Relaxed structures: SrAl2Te4

In SrAl2Te4, every Sr atom was replaced by Ca or Ba. Each began in the structure of SrAl2Te4, and the atoms and the lattice relaxed within its symmetry.

SrAl2Te4 (I422), relaxed in BEEF-vdW (VASP):
{"group": "I422", "cell": {"a": 8.502, "c": 6.77}, "sites": [["Al", "4c", 0, 0.5, 0], ["Sr", "2a", 0, 0, 0], ["Te", "8j", 0.1707, 0.3293, 0.75]]}

SrAl2Te4 (I422), relaxed in LDA (ABINIT):
{"group": "I422", "cell": {"a": 8.095, "c": 6.591}, "sites": [["Al", "4c", 0, 0.5, 0], ["Sr", "2a", 0, 0, 0], ["Te", "8j", 0.1774, 0.3226, 0.75]]}

SrAl2Te4 (I422), relaxed in PBEsol+D3(BJ) (SIESTA):
{"group": "I422", "cell": {"a": 8.035, "c": 6.603}, "sites": [["Al", "4c", 0, 0.5, 0], ["Sr", "2a", 0, 0, 0], ["Te", "8j", 0.1809, 0.3191, 0.75]]}

CaAl2Te4 (I422), relaxed in BEEF-vdW (VASP):
{"group": "I422", "cell": {"a": 8.277, "c": 6.757}, "sites": [["Al", "4c", 0, 0.5, 0], ["Ca", "2a", 0, 0, 0], ["Te", "8j", 0.1753, 0.3247, 0.75]]}

CaAl2Te4 (I422), relaxed in LDA (ABINIT):
{"group": "I422", "cell": {"a": 7.888, "c": 6.579}, "sites": [["Al", "4c", 0, 0.5, 0], ["Ca", "2a", 0, 0, 0], ["Te", "8j", 0.1821, 0.3179, 0.75]]}

CaAl2Te4 (I422), relaxed in PBEsol+D3(BJ) (SIESTA):
{"group": "I422", "cell": {"a": 7.833, "c": 6.596}, "sites": [["Al", "4c", 0, 0.5, 0], ["Ca", "2a", 0, 0, 0], ["Te", "8j", 0.1855, 0.3145, 0.75]]}

BaAl2Te4 (I422), relaxed in BEEF-vdW (VASP):
{"group": "I422", "cell": {"a": 8.75, "c": 6.778}, "sites": [["Al", "4c", 0, 0.5, 0], ["Ba", "2a", 0, 0, 0], ["Te", "8j", 0.1659, 0.3341, 0.75]]}

BaAl2Te4 (I422), relaxed in LDA (ABINIT):
{"group": "I422", "cell": {"a": 8.359, "c": 6.602}, "sites": [["Al", "4c", 0, 0.5, 0], ["Ba", "2a", 0, 0, 0], ["Te", "8j", 0.1717, 0.3283, 0.75]]}

BaAl2Te4 (I422), relaxed in HSE06 (VASP):
{"group": "I422", "cell": {"a": 8.639, "c": 6.704}, "sites": [["Al", "4c", 0, 0.5, 0], ["Ba", "2a", 0, 0, 0], ["Te", "8j", 0.1658, 0.3342, 0.75]]}

BaAl2Te4 (I422), relaxed in PBEsol+D3(BJ) (SIESTA):
{"group": "I422", "cell": {"a": 8.282, "c": 6.606}, "sites": [["Al", "4c", 0, 0.5, 0], ["Ba", "2a", 0, 0, 0], ["Te", "8j", 0.1756, 0.3244, 0.75]]}

CaAl2Te4 (I422), held on the lattice of SrAl2Te4, relaxed in r2SCAN (VASP):
{"group": "I422", "cell": {"a": 8.406, "c": 6.716}, "sites": [["Al", "4c", 0, 0.5, 0], ["Ca", "2a", 0, 0, 0], ["Te", "8j", 0.1714, 0.3286, 0.75]]}

CaAl2Te4 (I422), held on the lattice of SrAl2Te4, relaxed in PBEsol (VASP):
{"group": "I422", "cell": {"a": 8.213, "c": 6.646}, "sites": [["Al", "4c", 0, 0.5, 0], ["Ca", "2a", 0, 0, 0], ["Te", "8j", 0.1773, 0.3227, 0.75]]}

CaAl2Te4 (I422), held on the lattice of SrAl2Te4, relaxed in BEEF-vdW (VASP):
{"group": "I422", "cell": {"a": 8.502, "c": 6.77}, "sites": [["Al", "4c", 0, 0.5, 0], ["Ca", "2a", 0, 0, 0], ["Te", "8j", 0.1715, 0.3285, 0.75]]}

CaAl2Te4 (I422), held on the lattice of SrAl2Te4, relaxed in LDA (ABINIT):
{"group": "I422", "cell": {"a": 8.095, "c": 6.591}, "sites": [["Al", "4c", 0, 0.5, 0], ["Ca", "2a", 0, 0, 0], ["Te", "8j", 0.1783, 0.3217, 0.75]]}

CaAl2Te4 (I422), held on the lattice of SrAl2Te4, relaxed in HSE06 (VASP):
{"group": "I422", "cell": {"a": 8.371, "c": 6.693}, "sites": [["Al", "4c", 0, 0.5, 0], ["Ca", "2a", 0, 0, 0], ["Te", "8j", 0.1719, 0.3281, 0.75]]}

CaAl2Te4 (I422), held on the lattice of SrAl2Te4, relaxed in PBEsol+D3(BJ) (SIESTA):
{"group": "I422", "cell": {"a": 8.036, "c": 6.604}, "sites": [["Al", "4c", 0, 0.5, 0], ["Ca", "2a", 0, 0, 0], ["Te", "8j", 0.1818, 0.3182, 0.75]]}
